Relaxed structures: LiMg2Ga

In LiMg2Ga, every Ga atom was replaced by Zn or Tl. Each began in the structure of LiMg2Ga, and the atoms and the lattice relaxed within its symmetry.

LiMg2Ga (Fm-3m), relaxed in PBE (Quantum ESPRESSO):
{"group": "Fm-3m", "cell": {"a": 6.665}, "sites": [["Ga", "4a", 0, 0, 0], ["Li", "4b", 0, 0, 0.5], ["Mg", "8c", 0.25, 0.25, 0.25]]}

LiMg2Ga (Fm-3m), relaxed in PBE+D3 (GPAW):
{"group": "Fm-3m", "cell": {"a": 6.626}, "sites": [["Ga", "4a", 0, 0, 0], ["Li", "4b", 0, 0, 0.5], ["Mg", "8c", 0.25, 0.25, 0.25]]}

LiMg2Ga (Fm-3m), relaxed in LAK (VASP):
{"group": "Fm-3m", "cell": {"a": 6.646}, "sites": [["Ga", "4a", 0, 0, 0], ["Li", "4b", 0, 0, 0.5], ["Mg", "8c", 0.25, 0.25, 0.25]]}

LiMg2Zn (Fm-3m), relaxed in PBE (Quantum ESPRESSO):
{"group": "Fm-3m", "cell": {"a": 6.621}, "sites": [["Li", "4b", 0, 0, 0.5], ["Mg", "8c", 0.25, 0.25, 0.25], ["Zn", "4a", 0, 0, 0]]}

LiMg2Zn (Fm-3m), relaxed in PBE+D3 (GPAW):
{"group": "Fm-3m", "cell": {"a": 6.541}, "sites": [["Li", "4b", 0, 0, 0.5], ["Mg", "8c", 0.25, 0.25, 0.25], ["Zn", "4a", 0, 0, 0]]}

LiMg2Zn (Fm-3m), relaxed in LAK (VASP):
{"group": "Fm-3m", "cell": {"a": 6.62}, "sites": [["Li", "4b", 0, 0, 0.5], ["Mg", "8c", 0.25, 0.25, 0.25], ["Zn", "4a", 0, 0, 0]]}

LiMg2Tl (Fm-3m), unstable to distortion according to a learned potential, relaxed in PBE (Quantum ESPRESSO):
{"group": "Fm-3m", "cell": {"a": 7.0}, "sites": [["Li", "4b", 0, 0, 0.5], ["Mg", "8c", 0.25, 0.25, 0.25], ["Tl", "4a", 0, 0, 0]]}

LiMg2Tl (Fm-3m), unstable to distortion according to a learned potential, relaxed in PBE+D3 (GPAW):
{"group": "Fm-3m", "cell": {"a": 6.926}, "sites": [["Li", "4b", 0, 0, 0.5], ["Mg", "8c", 0.25, 0.25, 0.25], ["Tl", "4a", 0, 0, 0]]}

LiMg2Tl (Fm-3m), unstable to distortion according to a learned potential, relaxed in LAK (VASP):
{"group": "Fm-3m", "cell": {"a": 6.974}, "sites": [["Li", "4b", 0, 0, 0.5], ["Mg", "8c", 0.25, 0.25, 0.25], ["Tl", "4a", 0, 0, 0]]}
